Relaxed structures: Ga2O3

Films of Ga2O3 with (0001) faces were cut to different thicknesses. Each has the bulk's composition, and bare surfaces. The in-plane lattice was held at the bulk's, and all atoms relaxed.

The (0001) surface of Ga2O3 (R-3c), 4.5 Å film, relaxed in PBE (VASP):
10
Lattice="5.0658 0 0 -2.5329 4.3871 0 0 0 16.9287" pbc="T T F"
Ga 2.533 1.462 7.053
O -0.747 1.462 7.321
O 1.64 3.009 7.321
O -0.893 4.302 7.321
Ga 0 0 8.464
Ga 0 2.925 8.464
O 0.747 1.462 9.608
O -1.64 3.009 9.608
O 0.893 4.302 9.608
Ga 2.533 1.462 9.875

The (0001) surface of Ga2O3 (R-3c), 6.8 Å film, relaxed in PBE (VASP):
15
Lattice="5.0658 0 0 -2.5329 4.3871 0 0 0 19.2004" pbc="T T F"
O -0.736 1.408 7.32
Ga 2.533 1.462 7.337
O 1.681 3.046 7.32
O -0.945 4.32 7.32
Ga 0 2.925 8.221
Ga 0 0 8.534
O 0.802 1.535 9.6
O -1.605 2.925 9.6
O 0.802 4.314 9.6
Ga 2.533 1.462 10.666
Ga 0 2.925 10.98
Ga 0 0 11.864
O 1.797 0.054 11.88
O 4.121 1.529 11.88
O 1.681 2.804 11.88

The (0001) surface of Ga2O3 (R-3c), 9.1 Å film, relaxed in PBE (VASP):
20
Lattice="5.0658 0 0 -2.5329 4.3871 0 0 0 21.4722" pbc="T T F"
Ga 2.533 1.462 7.248
O -0.737 1.394 7.305
O 1.694 3.052 7.305
O -0.957 4.329 7.305
Ga 0 2.925 8.18
Ga 0 0 8.583
O 0.791 1.57 9.577
O -1.569 2.917 9.577
O 0.778 4.287 9.577
Ga 2.533 1.462 10.489
Ga 0 2.925 10.983
O 1.755 0.1 11.895
O 4.102 1.47 11.895
O 1.741 2.817 11.895
Ga 0 0 12.889
Ga 2.533 1.462 13.292
O 3.49 0.058 14.167
O 0.839 1.336 14.167
Ga 0 2.925 14.224
O 3.27 2.993 14.167
